Relaxed structures: Ga5Al2P2As5

A uniaxial stress strained Ga5Al2P2As5 along [1-100]. Positive strain is tensile. Indices refer to the conventional cell of the ordered crystal (R3m). The atoms and the rest of the lattice relaxed, so that the only stress is the imposed one.

Ga5Al2P2As5 (R3m), -1.5% uniaxial strain along [1-100], relaxed in PBE (VASP):
{"group": "Cm", "cell": {"a": 6.844, "b": 4.031, "c": 23.114, "beta": 96.01}, "sites": [["Al", "2a", 0.0007, 0, 0.9999], ["Al", "2a", 0.0734, 0.5, 0.7181], ["As", "2a", 0.0362, 0.5, 0.6101], ["As", "2a", 0.1056, 0, 0.3193], ["As", "2a", 0.178, 0.5, 0.0367], ["As", "2a", 0.3208, 0.5, 0.4646], ["As", "2a", 0.4635, 0.5, 0.8921], ["Ga", "2a", 0.1432, 0, 0.4273], ["Ga", "2a", 0.2153, 0.5, 0.1451], ["Ga", "2a", 0.2857, 0, 0.8543], ["Ga", "2a", 0.3585, 0.5, 0.5726], ["Ga", "2a", 0.4279, 0, 0.2818], ["P", "2a", 0.2494, 0, 0.7502], ["P", "2a", 0.3918, 0, 0.178]]}

Ga5Al2P2As5 (R3m), +1.5% uniaxial strain along [1-100], relaxed in PBE (VASP):
{"group": "Cm", "cell": {"a": 7.053, "b": 3.996, "c": 22.989, "beta": 95.56}, "sites": [["Al", "2a", 0.0723, 0.5, 0.7184], ["Al", "2a", 0.4994, 0.5, 0.0002], ["As", "2a", 0.037, 0.5, 0.6099], ["As", "2a", 0.107, 0, 0.319], ["As", "2a", 0.1795, 0.5, 0.0363], ["As", "2a", 0.3221, 0.5, 0.4643], ["As", "2a", 0.4647, 0.5, 0.8918], ["Ga", "2a", 0.1419, 0, 0.4276], ["Ga", "2a", 0.2146, 0.5, 0.1452], ["Ga", "2a", 0.2844, 0, 0.8546], ["Ga", "2a", 0.3567, 0.5, 0.5729], ["Ga", "2a", 0.4268, 0, 0.2821], ["P", "2a", 0.2506, 0, 0.7499], ["P", "2a", 0.393, 0, 0.1777]]}

Ga5Al2P2As5 (R3m), +3% uniaxial strain along [1-100], relaxed in PBE (VASP):
{"group": "Cm", "cell": {"a": 7.157, "b": 3.982, "c": 22.925, "beta": 95.39}, "sites": [["Al", "2a", 0.072, 0.5, 0.7185], ["Al", "2a", 0.4989, 0.5, 0.0003], ["As", "2a", 0.0374, 0.5, 0.6098], ["As", "2a", 0.1073, 0, 0.3189], ["As", "2a", 0.1802, 0.5, 0.036], ["As", "2a", 0.3224, 0.5, 0.4642], ["As", "2a", 0.4654, 0.5, 0.8917], ["Ga", "2a", 0.1411, 0, 0.4278], ["Ga", "2a", 0.2145, 0.5, 0.1453], ["Ga", "2a", 0.284, 0, 0.8548], ["Ga", "2a", 0.3561, 0.5, 0.5731], ["Ga", "2a", 0.4261, 0, 0.2823], ["P", "2a", 0.2512, 0, 0.7497], ["P", "2a", 0.3934, 0, 0.1776]]}

Ga5Al2P2As5 (R3m), +3% uniaxial strain along [1-100], other dimensions held, relaxed in PBE (VASP):
{"group": "Cm", "cell": {"a": 7.157, "b": 4.011, "c": 23.069, "beta": 95.93}, "sites": [["Al", "2a", 0.0718, 0.5, 0.7185], ["Al", "2a", 0.4986, 0.5, 0.0003], ["As", "2a", 0.0377, 0.5, 0.6098], ["As", "2a", 0.1077, 0, 0.3189], ["As", "2a", 0.1798, 0.5, 0.036], ["As", "2a", 0.3226, 0.5, 0.4642], ["As", "2a", 0.4653, 0.5, 0.8918], ["Ga", "2a", 0.1415, 0, 0.4277], ["Ga", "2a", 0.2142, 0.5, 0.1452], ["Ga", "2a", 0.2841, 0, 0.8547], ["Ga", "2a", 0.3565, 0.5, 0.573], ["Ga", "2a", 0.4265, 0, 0.2822], ["P", "2a", 0.2508, 0, 0.7499], ["P", "2a", 0.3932, 0, 0.1777]]}
